Crystal record: CsRbMn2F10 (Pmc21)

The starting structure is that of RbCrF5 (Pmc21), with Cr replaced by Mn, and the Rb on one of its sites replaced by Cs.

VASP relaxed the atoms and the lattice in PBE+U, with PBE PAW potentials (F, Mn_pv, Rb_sv, Cs_sv), a 520 eV cutoff, Gaussian smearing of 0.05 eV, U = 3.9 eV on Mn d and 4×3×2 k-points along the computed cell's own vectors. r2SCAN was run once at that geometry, with no U, from the same starting spins. The spins are collinear and spin–orbit coupling is left out, so no moment has an orbital part. An atom's moment is the part within a sphere round it, so the atoms' moments needn't add up to the cell's. In a test, such moments on V to Ni lay typically 0.2 to 0.4 μB from measured ordered moments. In a test, a search of spin orders like the one below ended with antiparallel spins for three in four known antiferromagnets, and with parallel ones for seven in eight ferromagnets.

Computing times, on virtual CPUs of a shared Intel Xeon server
Method | k-points | Work | Runs | Total CPU time
PBE+U (VASP) | 4×3×2 | 1 cell of 28 atoms, relaxed | 5 | 4.4 h
r2SCAN (VASP) | 4×3×2 | 1 cell of 28 atoms, fixed geometry | 1 | 2.3 h
A total includes any relaxation, mostly from another method's geometry, and further runs for band edges, spin states, other properties or references, whose cells and meshes can differ.

The PBE+U formation energy is against the pure elements, each relaxed by the same method but with no U on Mn. It includes the fitted corrections of Wang et al. (2021) that the Materials Project uses: −0.462 eV for each F and −1.668 eV for each Mn. In a test on known compounds, such values lay typically 0.05 eV per atom from measured enthalpies, and over 0.18 in one case of ten. It doesn't show whether the crystal is stable against other compounds.

The crystal is orthorhombic (Pmc21). Its 28-atom cell in POSCAR format:
CsRbMn2F10
1.0
5.4616 0 0
0 7.9223 0
0 0 11.4176
F Mn Rb Cs
20 4 2 2
Direct
0.2662 0.5439 0.9159
0.7505 0.6901 0.2498
0.2366 0.0229 0.2298
0.7505 0.3099 0.7498
0.5 0.2614 0.9499
0.7634 0.9771 0.7298
0.5 0.5835 0.7234
0.2366 0.9771 0.7298
0 0.8322 0.0851
0.7634 0.0229 0.2298
0.5 0.4165 0.2234
0.7338 0.4561 0.4159
0.2495 0.6901 0.2498
0 0.8859 0.401
0 0.1678 0.5851
0.2495 0.3099 0.7498
0 0.1141 0.901
0.2662 0.4561 0.4159
0.5 0.7386 0.4499
0.7338 0.5439 0.9159
0 0.8667 0.2429
0.5 0.5721 0.3407
0.5 0.4279 0.8407
0 0.1333 0.7429
0.5 0.893 0.9635
0.5 0.107 0.4635
0 0.3501 0.1141
0 0.6499 0.6141

Spin moments in μB, in the same order of atoms:
PBE+U: −0.01 −0.01 −0.01 −0.01 0.02 −0.01 0.00 −0.01 0.01 −0.01 0.00 −0.01 −0.01 0.02 0.01 −0.01 0.02 −0.01 0.02 −0.01 2.96 2.96 2.96 2.96 0.00 0.00 0.00 0.00
r2SCAN: 0.02 0.01 0.02 0.01 0.05 0.02 0.03 0.02 0.04 0.02 0.03 0.02 0.01 0.05 0.04 0.01 0.05 0.02 0.05 0.02 2.80 2.80 2.80 2.80 0.00 0.00 0.00 0.00

Property | Method and value
Net spin moment of the 28-atom cell | PBE+U gives 12.00 μB, r2SCAN gives 12.00 μB
Formation energy | PBE+U gives −2.785 eV/atom
Volume | PBE+U gives 17.64 Å³ per atom

In PBE+U the state given has parallel spins, and a gap at the computed k-points. Its spins started with sizes of 5 μB on Mn. The crystal was first relaxed from a start with parallel spins, and two other patterns of signs were then tried at that geometry. The first state is the one given. The nearest other had antiparallel spins that cancel, and lay within 1 meV per atom of Mn of it, above or below. So small a difference leaves the true order open. The relaxation kept the symmetry of the atoms and their starting spins. Any distortions of under 0.02 Å were then averaged out.